Crystal record: Mn2Cd2Sn (P-4)

The starting structure is that of Ru2Sn3 (P-4c2), with Ru replaced by Mn, and the Sn on one of its sites replaced by Cd.

Method
VASP relaxed the atoms and the lattice in PBE, with PBE PAW potentials (Mn_pv, Cd, Sn_d), a 520 eV cutoff, Gaussian smearing of 0.1 eV and 4×4×3 k-points along the computed cell's own vectors. The spins are collinear and spin–orbit coupling is left out, so no moment has an orbital part. An atom's moment is the part within a sphere round it, so the atoms' moments needn't add up to the cell's. In a test, such moments on V to Ni lay typically 0.2 to 0.4 μB from measured ordered moments. In a test, a search of spin orders like the one below ended with antiparallel spins for three in four known antiferromagnets, and with parallel ones for seven in eight ferromagnets.

Computing times, on virtual CPUs of a shared Intel Xeon server
Method | k-points | Work | Runs | Total CPU time
PBE (VASP) | 4×4×3 | 1 cell of 20 atoms, relaxed | 13 | 11 h
A total includes any relaxation, mostly from another method's geometry, and further runs for band edges, spin states, other properties or references, whose cells and meshes can differ.

A machine-learned potential finds that the relaxed structure, once disturbed, distorts and gains about 112 meV per atom or more. The PBE formation energy is against the pure elements, each relaxed by the same method, and has no fitted corrections. In a test on known compounds, such values lay typically 0.05 eV per atom from measured enthalpies, and over 0.18 in one case of ten.

Structure
The crystal is tetragonal, P-4 (No. 81), with a = 6.700 Å, c = 9.300 Å. These and the sites are of the conventional cell, and the computed one has 20 atoms.

Element | Site | Position | Spin moment in PBE (μB)
Mn | 2g | 1/2, 0, 0.1582 | 3.53
Mn | 1b | 0, 0, 1/2 | 3.62
Mn | 2g | 0, 1/2, 0.3607 | 3.47
Mn | 1a | 0, 0, 0 | −3.49
Mn | 2f | 1/2, 1/2, 0.2455 | 3.63
Cd | 4h | 0.2168, 0.3376, 0.0789 | −0.02
Cd | 4h | 0.3350, 0.2225, 0.4174 | −0.04
Sn | 4h | 0.1917, 0.1801, 0.7536 | −0.10

Results
Net spin moment of the 20-atom cell: PBE gives 21.46 μB
Formation energy: PBE gives 0.389 eV/atom
Volume: PBE gives 20.87 Å³ per atom

In PBE the state given has antiparallel spins that don't cancel, and no gap or one of under 0.1 eV. Its spins started with sizes of 4 μB on Mn. The crystal was first relaxed from a start with parallel spins, and two other patterns of signs were then tried at that geometry. The lower lay 2 meV per atom of Mn below the first state, so it was relaxed in its turn and is the one given. The first had parallel spins, with a net moment of 28.37 μB for this cell. So small a difference leaves the true order open. The relaxation kept the symmetry of the atoms and their starting spins. Any distortions of under 0.02 Å were then averaged out. The crystal started in the space group P-4c2 and ended in P-4. That change may belong to this one state at 0 K, and need not be seen in a sample.

As the formation energy is positive, the crystal is unstable against its elements in this method.